Relaxed structures: C4H20B4Cl2N2O6

A uniaxial stress strained C4H20B4Cl2N2O6 along [010]. Positive strain is tensile. Indices refer to the conventional cell of the ordered crystal (P-1). The atoms and the rest of the lattice relaxed, so that the only stress is the imposed one.

C4H20B4Cl2N2O6 (P-1), relaxed in HSE06+D3 (VASP):
{"group": "P-1", "cell": {"a": 5.246, "b": 8.567, "c": 9.146, "alpha": 62.12, "beta": 80.53, "gamma": 85.69}, "sites": [["B", "2i", 0.1134, 0.0718, 0.5936], ["B", "2i", 0.1807, 0.8679, 0.6018], ["C", "2i", 0.1024, 0.5901, 0.1211], ["C", "2i", 0.337, 0.5878, 0.3338], ["Cl", "2i", 0.3722, 0.1159, 0.1237], ["H", "2i", 0.0049, 0.6773, 0.0155], ["H", "2i", 0.0322, 0.5081, 0.7816], ["H", "2i", 0.0538, 0.7644, 0.2217], ["H", "2i", 0.2055, 0.4859, 0.4297], ["H", "2i", 0.2635, 0.5238, 0.0818], ["H", "2i", 0.3321, 0.0579, 0.7564], ["H", "2i", 0.3322, 0.7876, 0.0942], ["H", "2i", 0.3967, 0.6722, 0.3809], ["H", "2i", 0.4454, 0.7867, 0.7523], ["H", "2i", 0.4983, 0.4761, 0.705], ["N", "2i", 0.2028, 0.6959, 0.1884], ["O", "2i", 0.0508, 0.815, 0.5125], ["O", "2i", 0.2059, 0.1356, 0.6867], ["O", "2i", 0.3502, 0.748, 0.691]]}

C4H20B4Cl2N2O6 (P-1), relaxed in rVV10 (our DFT code):
{"group": "P-1", "cell": {"a": 5.206, "b": 8.569, "c": 9.142, "alpha": 62.06, "beta": 80.58, "gamma": 86.05}, "sites": [["B", "2i", 0.1184, 0.073, 0.5928], ["B", "2i", 0.1836, 0.8684, 0.603], ["C", "2i", 0.1025, 0.5861, 0.1203], ["C", "2i", 0.3361, 0.5845, 0.338], ["Cl", "2i", 0.3606, 0.1129, 0.1224], ["H", "2i", 0.0065, 0.6741, 0.0129], ["H", "2i", 0.0355, 0.5127, 0.7821], ["H", "2i", 0.0486, 0.7621, 0.2225], ["H", "2i", 0.2009, 0.4815, 0.4334], ["H", "2i", 0.2677, 0.5199, 0.0826], ["H", "2i", 0.3341, 0.7877, 0.095], ["H", "2i", 0.3416, 0.0612, 0.7558], ["H", "2i", 0.3949, 0.6698, 0.3857], ["H", "2i", 0.4527, 0.7871, 0.7542], ["H", "2i", 0.4965, 0.4789, 0.701], ["N", "2i", 0.2017, 0.694, 0.1894], ["O", "2i", 0.0495, 0.8135, 0.5141], ["O", "2i", 0.2147, 0.1403, 0.6842], ["O", "2i", 0.355, 0.7466, 0.6931]]}

C4H20B4Cl2N2O6 (P-1), relaxed in r2SCAN+D3(BJ) (our DFT code):
{"group": "P-1", "cell": {"a": 5.269, "b": 8.516, "c": 8.997, "alpha": 62.14, "beta": 80.52, "gamma": 86.42}, "sites": [["B", "2i", 0.119, 0.0733, 0.5924], ["B", "2i", 0.1818, 0.8686, 0.6008], ["C", "2i", 0.1065, 0.5902, 0.119], ["C", "2i", 0.3381, 0.5881, 0.3366], ["Cl", "2i", 0.363, 0.1117, 0.1265], ["H", "2i", 0.0128, 0.6778, 0.0108], ["H", "2i", 0.0292, 0.5092, 0.7825], ["H", "2i", 0.0539, 0.7635, 0.2241], ["H", "2i", 0.2086, 0.4815, 0.4319], ["H", "2i", 0.2686, 0.525, 0.0803], ["H", "2i", 0.3327, 0.7921, 0.0941], ["H", "2i", 0.3384, 0.0609, 0.7559], ["H", "2i", 0.3929, 0.6718, 0.3874], ["H", "2i", 0.45, 0.7895, 0.7483], ["H", "2i", 0.495, 0.4701, 0.7062], ["N", "2i", 0.2039, 0.6975, 0.1891], ["O", "2i", 0.0452, 0.8132, 0.514], ["O", "2i", 0.2134, 0.1388, 0.6859], ["O", "2i", 0.3525, 0.7486, 0.6884]]}

C4H20B4Cl2N2O6 (P-1), +0.8% uniaxial strain along [010], relaxed in HSE06+D3 (VASP):
{"group": "P-1", "cell": {"a": 5.243, "b": 8.628, "c": 9.163, "alpha": 61.97, "beta": 80.05, "gamma": 85.51}, "sites": [["B", "2i", 0.113, 0.0709, 0.5933], ["B", "2i", 0.1791, 0.8682, 0.602], ["C", "2i", 0.0975, 0.5921, 0.1231], ["C", "2i", 0.3362, 0.5872, 0.334], ["Cl", "2i", 0.3746, 0.1163, 0.1246], ["H", "2i", 0.0013, 0.6799, 0.0176], ["H", "2i", 0.0397, 0.5042, 0.7792], ["H", "2i", 0.0546, 0.7652, 0.2235], ["H", "2i", 0.2027, 0.4878, 0.4317], ["H", "2i", 0.2566, 0.5241, 0.0843], ["H", "2i", 0.3308, 0.0562, 0.7557], ["H", "2i", 0.3327, 0.7865, 0.0944], ["H", "2i", 0.402, 0.6705, 0.3795], ["H", "2i", 0.4423, 0.7865, 0.7523], ["H", "2i", 0.4971, 0.5207, 0.2952], ["N", "2i", 0.2019, 0.6962, 0.1896], ["O", "2i", 0.0497, 0.816, 0.5129], ["O", "2i", 0.2055, 0.134, 0.6859], ["O", "2i", 0.3472, 0.7482, 0.6916]]}

C4H20B4Cl2N2O6 (P-1), +0.8% uniaxial strain along [010], relaxed in rVV10 (our DFT code):
{"group": "P-1", "cell": {"a": 5.196, "b": 8.637, "c": 9.147, "alpha": 61.9, "beta": 80.25, "gamma": 85.91}, "sites": [["B", "2i", 0.1179, 0.0721, 0.5929], ["B", "2i", 0.1834, 0.8689, 0.6031], ["C", "2i", 0.0966, 0.5874, 0.1238], ["C", "2i", 0.3365, 0.5827, 0.3397], ["Cl", "2i", 0.362, 0.1133, 0.1222], ["H", "2i", 0.0003, 0.6761, 0.0169], ["H", "2i", 0.043, 0.5096, 0.7774], ["H", "2i", 0.0513, 0.7626, 0.2252], ["H", "2i", 0.1979, 0.4834, 0.4371], ["H", "2i", 0.2593, 0.5202, 0.0851], ["H", "2i", 0.3362, 0.785, 0.0961], ["H", "2i", 0.3408, 0.0602, 0.7556], ["H", "2i", 0.4035, 0.6671, 0.3849], ["H", "2i", 0.4511, 0.7871, 0.755], ["H", "2i", 0.4988, 0.5158, 0.3005], ["N", "2i", 0.202, 0.6933, 0.1917], ["O", "2i", 0.0498, 0.815, 0.514], ["O", "2i", 0.2144, 0.1392, 0.6837], ["O", "2i", 0.354, 0.7473, 0.6937]]}

C4H20B4Cl2N2O6 (P-1), +0.8% uniaxial strain along [010], relaxed in r2SCAN+D3(BJ) (our DFT code):
{"group": "P-1", "cell": {"a": 5.253, "b": 8.576, "c": 9.018, "alpha": 61.95, "beta": 80.31, "gamma": 86.16}, "sites": [["B", "2i", 0.1176, 0.0727, 0.5925], ["B", "2i", 0.1815, 0.8687, 0.6016], ["C", "2i", 0.1027, 0.5909, 0.1221], ["C", "2i", 0.3381, 0.5869, 0.3383], ["Cl", "2i", 0.3641, 0.1112, 0.1258], ["H", "2i", 0.0089, 0.6788, 0.0141], ["H", "2i", 0.0342, 0.5067, 0.7784], ["H", "2i", 0.0573, 0.7652, 0.2242], ["H", "2i", 0.2034, 0.4863, 0.4364], ["H", "2i", 0.263, 0.5241, 0.0835], ["H", "2i", 0.3363, 0.7892, 0.0945], ["H", "2i", 0.3369, 0.0602, 0.7558], ["H", "2i", 0.4028, 0.6706, 0.3852], ["H", "2i", 0.448, 0.7894, 0.7505], ["H", "2i", 0.4987, 0.5219, 0.298], ["N", "2i", 0.2052, 0.697, 0.1903], ["O", "2i", 0.0465, 0.8141, 0.5143], ["O", "2i", 0.2121, 0.1381, 0.6853], ["O", "2i", 0.3513, 0.7488, 0.6906]]}

C4H20B4Cl2N2O6 (P-1), +1.6% uniaxial strain along [010], relaxed in HSE06+D3 (VASP):
{"group": "P-1", "cell": {"a": 5.218, "b": 8.697, "c": 9.165, "alpha": 118.31, "beta": 95.43, "gamma": 95.06}, "sites": [["B", "2i", 0.1122, 0.3364, 0.4074], ["B", "2i", 0.1802, 0.5284, 0.3966], ["C", "2i", 0.0961, 0.2837, 0.873], ["C", "2i", 0.3402, 0.0785, 0.6665], ["Cl", "2i", 0.3745, 0.7603, 0.8763], ["H", "2i", 0.0081, 0.699, 0.0242], ["H", "2i", 0.0343, 0.719, 0.2282], ["H", "2i", 0.0525, 0.0118, 0.7751], ["H", "2i", 0.2086, 0.0777, 0.5666], ["H", "2i", 0.2574, 0.391, 0.916], ["H", "2i", 0.33, 0.1221, 0.9069], ["H", "2i", 0.331, 0.1886, 0.2457], ["H", "2i", 0.4059, 0.9511, 0.6232], ["H", "2i", 0.4433, 0.4586, 0.2451], ["H", "2i", 0.4974, 0.8159, 0.2936], ["N", "2i", 0.201, 0.115, 0.8097], ["O", "2i", 0.052, 0.6693, 0.4857], ["O", "2i", 0.2048, 0.1815, 0.3159], ["O", "2i", 0.3486, 0.5573, 0.3056]]}

C4H20B4Cl2N2O6 (P-1), +1.6% uniaxial strain along [010], relaxed in rVV10 (our DFT code):
{"group": "P-1", "cell": {"a": 5.165, "b": 8.705, "c": 9.144, "alpha": 118.34, "beta": 95.52, "gamma": 94.79}, "sites": [["B", "2i", 0.1179, 0.3361, 0.4087], ["B", "2i", 0.1841, 0.5261, 0.3949], ["C", "2i", 0.1005, 0.2899, 0.8746], ["C", "2i", 0.3399, 0.0766, 0.6611], ["Cl", "2i", 0.3606, 0.766, 0.8782], ["H", "2i", 0.0031, 0.691, 0.0204], ["H", "2i", 0.0322, 0.7106, 0.2263], ["H", "2i", 0.0449, 0.0144, 0.7736], ["H", "2i", 0.2063, 0.0809, 0.563], ["H", "2i", 0.2688, 0.394, 0.9162], ["H", "2i", 0.3314, 0.1196, 0.9048], ["H", "2i", 0.3427, 0.1856, 0.247], ["H", "2i", 0.3994, 0.9461, 0.6152], ["H", "2i", 0.4527, 0.4552, 0.2423], ["H", "2i", 0.4911, 0.8203, 0.2984], ["N", "2i", 0.1999, 0.116, 0.8082], ["O", "2i", 0.0512, 0.6685, 0.4834], ["O", "2i", 0.215, 0.1794, 0.3196], ["O", "2i", 0.3552, 0.5554, 0.3024]]}

C4H20B4Cl2N2O6 (P-1), +1.6% uniaxial strain along [010], relaxed in r2SCAN+D3(BJ) (our DFT code):
{"group": "P-1", "cell": {"a": 5.222, "b": 8.644, "c": 9.046, "alpha": 61.53, "beta": 79.91, "gamma": 85.59}, "sites": [["B", "2i", 0.1181, 0.0724, 0.5912], ["B", "2i", 0.182, 0.8685, 0.603], ["C", "2i", 0.1068, 0.5896, 0.1238], ["C", "2i", 0.3424, 0.5898, 0.337], ["Cl", "2i", 0.3628, 0.1116, 0.1259], ["H", "2i", 0.0065, 0.675, 0.0178], ["H", "2i", 0.0243, 0.5114, 0.7749], ["H", "2i", 0.0509, 0.7621, 0.2266], ["H", "2i", 0.2142, 0.4839, 0.4346], ["H", "2i", 0.2727, 0.5277, 0.0823], ["H", "2i", 0.3313, 0.7911, 0.0939], ["H", "2i", 0.3388, 0.0598, 0.7533], ["H", "2i", 0.3973, 0.6734, 0.3855], ["H", "2i", 0.4495, 0.7883, 0.752], ["H", "2i", 0.4887, 0.4678, 0.7067], ["N", "2i", 0.2033, 0.697, 0.1909], ["O", "2i", 0.0471, 0.8145, 0.5163], ["O", "2i", 0.213, 0.1377, 0.6825], ["O", "2i", 0.3522, 0.748, 0.6931]]}

C4H20B4Cl2N2O6 (P-1), +2.4% uniaxial strain along [010], relaxed in HSE06+D3 (VASP):
{"group": "P-1", "cell": {"a": 5.198, "b": 8.765, "c": 9.172, "alpha": 118.48, "beta": 95.35, "gamma": 95.26}, "sites": [["B", "2i", 0.1122, 0.3371, 0.4077], ["B", "2i", 0.1803, 0.5271, 0.3957], ["C", "2i", 0.0973, 0.2826, 0.8727], ["C", "2i", 0.3392, 0.0772, 0.665], ["Cl", "2i", 0.3741, 0.7615, 0.8771], ["H", "2i", 0.0037, 0.6984, 0.0226], ["H", "2i", 0.0368, 0.7206, 0.2273], ["H", "2i", 0.0509, 0.0118, 0.7744], ["H", "2i", 0.2073, 0.0771, 0.5657], ["H", "2i", 0.2602, 0.3883, 0.9126], ["H", "2i", 0.3304, 0.1217, 0.9058], ["H", "2i", 0.3312, 0.1896, 0.2463], ["H", "2i", 0.403, 0.9501, 0.6209], ["H", "2i", 0.4437, 0.4572, 0.2438], ["H", "2i", 0.4969, 0.8181, 0.2956], ["N", "2i", 0.2004, 0.1145, 0.8088], ["O", "2i", 0.0523, 0.6673, 0.4848], ["O", "2i", 0.2049, 0.183, 0.317], ["O", "2i", 0.3488, 0.5553, 0.3039]]}

C4H20B4Cl2N2O6 (P-1), +2.4% uniaxial strain along [010], relaxed in rVV10 (our DFT code):
{"group": "P-1", "cell": {"a": 5.148, "b": 8.774, "c": 9.177, "alpha": 118.54, "beta": 95.69, "gamma": 94.74}, "sites": [["B", "2i", 0.1168, 0.3363, 0.4079], ["B", "2i", 0.184, 0.5255, 0.395], ["C", "2i", 0.0945, 0.2861, 0.8722], ["C", "2i", 0.3393, 0.0775, 0.6599], ["Cl", "2i", 0.3619, 0.766, 0.8787], ["H", "2i", 0.0054, 0.6951, 0.0218], ["H", "2i", 0.0435, 0.7176, 0.2285], ["H", "2i", 0.0485, 0.0127, 0.773], ["H", "2i", 0.2004, 0.0757, 0.5606], ["H", "2i", 0.2598, 0.3916, 0.9119], ["H", "2i", 0.3355, 0.1221, 0.904], ["H", "2i", 0.3411, 0.186, 0.2462], ["H", "2i", 0.408, 0.9506, 0.6169], ["H", "2i", 0.4514, 0.4543, 0.2417], ["H", "2i", 0.4974, 0.8161, 0.3009], ["N", "2i", 0.2007, 0.1155, 0.8068], ["O", "2i", 0.0528, 0.6677, 0.4845], ["O", "2i", 0.2135, 0.1802, 0.3186], ["O", "2i", 0.355, 0.5544, 0.3027]]}

C4H20B4Cl2N2O6 (P-1), +2.4% uniaxial strain along [010], relaxed in r2SCAN+D3(BJ) (our DFT code):
{"group": "P-1", "cell": {"a": 5.205, "b": 8.713, "c": 9.068, "alpha": 61.39, "beta": 79.64, "gamma": 85.26}, "sites": [["B", "2i", 0.117, 0.0719, 0.591], ["B", "2i", 0.1817, 0.8688, 0.604], ["C", "2i", 0.1034, 0.5896, 0.1268], ["C", "2i", 0.3415, 0.5883, 0.3389], ["Cl", "2i", 0.3638, 0.1117, 0.1252], ["H", "2i", 0.0049, 0.6753, 0.02], ["H", "2i", 0.0311, 0.5082, 0.7718], ["H", "2i", 0.0533, 0.7633, 0.2266], ["H", "2i", 0.2081, 0.4878, 0.4385], ["H", "2i", 0.2678, 0.5248, 0.0872], ["H", "2i", 0.3348, 0.7874, 0.0945], ["H", "2i", 0.3372, 0.0591, 0.7529], ["H", "2i", 0.405, 0.6719, 0.3836], ["H", "2i", 0.4484, 0.7883, 0.754], ["H", "2i", 0.4945, 0.4754, 0.7022], ["N", "2i", 0.2041, 0.696, 0.1921], ["O", "2i", 0.0486, 0.8156, 0.5167], ["O", "2i", 0.2114, 0.1369, 0.6818], ["O", "2i", 0.3517, 0.7485, 0.6951]]}

C4H20B4Cl2N2O6 (P-1), +2.4% uniaxial strain along [010], other dimensions held, relaxed in HSE06+D3 (VASP):
{"group": "P-1", "cell": {"a": 5.279, "b": 8.765, "c": 9.197, "alpha": 118.31, "beta": 95.65, "gamma": 94.35}, "sites": [["B", "2i", 0.1107, 0.337, 0.4059], ["B", "2i", 0.1787, 0.5286, 0.3977], ["C", "2i", 0.089, 0.277, 0.8717], ["C", "2i", 0.3372, 0.0771, 0.6664], ["Cl", "2i", 0.3828, 0.7603, 0.8774], ["H", "2i", 0.014, 0.7075, 0.0263], ["H", "2i", 0.0411, 0.7258, 0.2292], ["H", "2i", 0.0557, 0.0079, 0.7738], ["H", "2i", 0.2064, 0.0765, 0.5669], ["H", "2i", 0.2449, 0.3845, 0.9154], ["H", "2i", 0.3262, 0.1892, 0.2436], ["H", "2i", 0.3278, 0.1191, 0.9056], ["H", "2i", 0.4062, 0.9513, 0.6229], ["H", "2i", 0.439, 0.4597, 0.2466], ["H", "2i", 0.4952, 0.1825, 0.707], ["N", "2i", 0.1991, 0.1112, 0.8085], ["O", "2i", 0.0517, 0.6687, 0.488], ["O", "2i", 0.2012, 0.1825, 0.3134], ["O", "2i", 0.3457, 0.5581, 0.3082]]}

C4H20B4Cl2N2O6 (P-1), +2.4% uniaxial strain along [010], other dimensions held, relaxed in rVV10 (our DFT code):
{"group": "P-1", "cell": {"a": 5.207, "b": 8.774, "c": 9.191, "alpha": 61.49, "beta": 80.55, "gamma": 85.96}, "sites": [["B", "2i", 0.1164, 0.0708, 0.5934], ["B", "2i", 0.1837, 0.8702, 0.604], ["C", "2i", 0.0903, 0.5877, 0.1267], ["C", "2i", 0.3363, 0.5846, 0.3387], ["Cl", "2i", 0.3669, 0.1128, 0.1198], ["H", "2i", 0.0122, 0.3259, 0.9778], ["H", "2i", 0.0429, 0.511, 0.7725], ["H", "2i", 0.0478, 0.7612, 0.2262], ["H", "2i", 0.2013, 0.4852, 0.4372], ["H", "2i", 0.253, 0.5243, 0.0854], ["H", "2i", 0.3292, 0.7844, 0.0956], ["H", "2i", 0.3384, 0.0594, 0.7561], ["H", "2i", 0.4039, 0.6682, 0.3829], ["H", "2i", 0.4505, 0.7884, 0.7566], ["H", "2i", 0.4983, 0.5198, 0.2988], ["N", "2i", 0.1973, 0.6932, 0.1923], ["O", "2i", 0.0521, 0.818, 0.5138], ["O", "2i", 0.2115, 0.137, 0.6839], ["O", "2i", 0.3543, 0.7497, 0.6949]]}

C4H20B4Cl2N2O6 (P-1), +2.4% uniaxial strain along [010], other dimensions held, relaxed in r2SCAN+D3(BJ) (our DFT code):
{"group": "P-1", "cell": {"a": 5.292, "b": 8.713, "c": 9.035, "alpha": 61.52, "beta": 80.46, "gamma": 86.37}, "sites": [["B", "2i", 0.1172, 0.07, 0.5935], ["B", "2i", 0.1804, 0.8694, 0.6017], ["C", "2i", 0.0971, 0.5938, 0.1264], ["C", "2i", 0.3401, 0.5913, 0.3377], ["Cl", "2i", 0.3701, 0.1131, 0.1243], ["H", "2i", 0.0044, 0.3206, 0.9781], ["H", "2i", 0.0319, 0.5065, 0.7712], ["H", "2i", 0.0553, 0.7648, 0.2285], ["H", "2i", 0.212, 0.4874, 0.4366], ["H", "2i", 0.2562, 0.5325, 0.0827], ["H", "2i", 0.3288, 0.7916, 0.0948], ["H", "2i", 0.3349, 0.0567, 0.7573], ["H", "2i", 0.4023, 0.6737, 0.385], ["H", "2i", 0.4455, 0.7888, 0.7504], ["H", "2i", 0.4983, 0.4675, 0.7067], ["N", "2i", 0.2013, 0.6991, 0.1926], ["O", "2i", 0.0461, 0.8177, 0.5132], ["O", "2i", 0.2104, 0.1335, 0.6869], ["O", "2i", 0.3491, 0.7501, 0.6899]]}
